Relaxed structures: Fe2Co3Ni3

Biaxial strain was applied to Fe2Co3Ni3 in the (001) plane. Positive strain is tensile. The atoms and the rest of the lattice relaxed, so that the only stress is the imposed one.

Fe2Co3Ni3 (P-4m2), -1% biaxial strain in the (001) plane, spin-polarized, relaxed in LDA:
{"group": "P-4m2", "cell": {"a": 3.428, "c": 6.888}, "sites": [["Co", "1c", 0.5, 0.5, 0.5], ["Co", "2g", 0, 0.5, 0.7485], ["Fe", "1a", 0, 0, 0], ["Fe", "1d", 0, 0, 0.5], ["Ni", "1b", 0.5, 0.5, 0], ["Ni", "2g", 0, 0.5, 0.2489]]}

Fe2Co3Ni3 (P-4m2), -0.5% biaxial strain in the (001) plane, spin-polarized, relaxed in LDA:
{"group": "P-4m2", "cell": {"a": 3.445, "c": 6.847}, "sites": [["Co", "1c", 0.5, 0.5, 0.5], ["Co", "2g", 0, 0.5, 0.7484], ["Fe", "1a", 0, 0, 0], ["Fe", "1d", 0, 0, 0.5], ["Ni", "1b", 0.5, 0.5, 0], ["Ni", "2g", 0, 0.5, 0.2488]]}

Fe2Co3Ni3 (P-4m2), +0.5% biaxial strain in the (001) plane, spin-polarized, relaxed in LDA:
{"group": "P-4m2", "cell": {"a": 3.48, "c": 6.765}, "sites": [["Co", "1c", 0.5, 0.5, 0.5], ["Co", "2g", 0, 0.5, 0.7483], ["Fe", "1a", 0, 0, 0], ["Fe", "1d", 0, 0, 0.5], ["Ni", "1b", 0.5, 0.5, 0], ["Ni", "2g", 0, 0.5, 0.2487]]}

Fe2Co3Ni3 (P-4m2), +1% biaxial strain in the (001) plane, spin-polarized, relaxed in LDA:
{"group": "P-4m2", "cell": {"a": 3.497, "c": 6.725}, "sites": [["Co", "1c", 0.5, 0.5, 0.5], ["Co", "2g", 0, 0.5, 0.7482], ["Fe", "1a", 0, 0, 0], ["Fe", "1d", 0, 0, 0.5], ["Ni", "1b", 0.5, 0.5, 0], ["Ni", "2g", 0, 0.5, 0.2487]]}

Fe2Co3Ni3 (P-4m2), +1% biaxial strain in the (001) plane, other dimensions held, spin-polarized, relaxed in LDA:
{"group": "P-4m2", "cell": {"a": 3.497, "c": 6.806}, "sites": [["Co", "1c", 0.5, 0.5, 0.5], ["Co", "2g", 0, 0.5, 0.7482], ["Fe", "1a", 0, 0, 0], ["Fe", "1d", 0, 0, 0.5], ["Ni", "1b", 0.5, 0.5, 0], ["Ni", "2g", 0, 0.5, 0.2487]]}
